Relaxed structures: TaNbC2

Films of TaNbC2 with (110) faces were cut to different thicknesses. Each has the bulk's composition, and bare surfaces. Indices refer to the conventional cell of the ordered crystal (P4/mmm). On the cubic axes of the simpler crystal in which Nb and Ta aren't told apart, (110) is of the type {100}. The in-plane lattice was held at the bulk's, and all atoms relaxed.

The (110) surface of TaNbC2 (P4/mmm), 11.1 Å film, relaxed in PBEsol (Quantum ESPRESSO):
20
Lattice="4.4314 0 0 0 4.4489 0 0 0 21.8867" pbc="T T F"
C 2.216 2.224 6.42
C 0 0 6.468
Nb 2.216 0 6.62
Ta 0 2.224 6.629
Ta 0 0 8.73
C 2.216 0 8.715
C 0 2.224 8.718
Nb 2.216 2.224 8.73
C 0 0 10.943
Nb 2.216 0 10.943
Ta 0 2.224 10.943
C 2.216 2.224 10.943
Ta 0 0 13.156
C 2.216 0 13.172
C 0 2.224 13.169
Nb 2.216 2.224 13.156
Nb 2.216 0 15.267
Ta 0 2.224 15.257
C 0 0 15.419
C 2.216 2.224 15.467
